Computed properties of MoCoRhGa (P4/mmm)

This crystal was modelled from VRh2Ga (I4/mmm) by replacing V by Mo, then making a 2 + 2 superlattice of Rh and Co (001) planes.

Method
Structure relaxed by PBEsol in the program VASP. Also run on that structure: r2SCAN (VASP). Relaxed separately: the machine-learned potential PET-OMat-S.

Computing times, on virtual CPUs of a shared Intel Xeon server
Method | k-points | One run
PBEsol (VASP) | 9×9×2 | not given
r2SCAN (VASP) | 9×9×2 | not given
PET-OMat-S | n/a | under 1 s on 1 CPU
PBEsol+DMFT (w2dynamics) | 10×10×2 | 25 min on 16 CPUs
One run is the wall time to compute the 16-atom cell from scratch, at fixed geometry with those k-points, plus any analysis of its bands, orbitals and charges, which differs between methods. DMFT's k-points and times are for primitive cells, which can have fewer atoms, and one run covers its bands and all the iterations of its loop.

The density of states is a broadened average over interpolated bands, and can be 20% or more from the value at the Fermi level itself. Bulk MoCoRhGa (2 + 2 superlattice) was computed with parallel spins. At its relaxed geometry under PBEsol, one antiparallel start ends about 35 meV per magnetic atom higher, and no other order was tried.

Structure
The crystal is tetragonal (P4/mmm). Its primitive cell in POSCAR format:
MoCoRhGa
1.0
3.8623 0 0
0 3.8623 0
0 0 14.0381
Mo Ga Co Rh
4 4 4 4
Direct
0 0 0.02
0 0 0.48
0.5 0.5 0.25
0.5 0.5 0.75
0.5 0.5 0.0145
0.5 0.5 0.4855
0 0 0.25
0 0 0.75
0 0.5 0.1319
0.5 0 0.3681
0.5 0 0.1319
0 0.5 0.3681
0 0.5 0.6182
0.5 0 0.8818
0.5 0 0.6182
0 0.5 0.8818

Properties
Property | PBEsol | PET-OMat-S | r2SCAN
Formation energy (eV/atom) | −0.226 | −0.192 | n/a
Spin moment per atom (μB) | 0.21 | n/a | 0.29
Volume per atom (Å³) | 13.09 | 13.56 | n/a
Bulk modulus (GPa) | n/a | 198 | n/a
Density of states within 0.4 eV of E_F (states/eV per atom) | 0.86 | n/a | 0.61

It has no band gap in PBEsol, and the states at the Fermi level are mainly Mo d and Co d. Dynamical mean-field theory (PBEsol+DMFT in w2dynamics; U = 7.3 eV and J = 0.88 eV on Co d; U = 3.2 eV and J = 0.53 eV on Mo d; U = 4.5 eV and J = 0.67 eV on Rh d) describes the paramagnet at 600 K. Such results depend on U and J. The paramagnet is a Fermi liquid. It has a mass enhancement of 1.6 and no large unscreened d moment.

Stability
At 0 K, PET-OMat-S finds no imaginary vibration in a supercell of 64 atoms.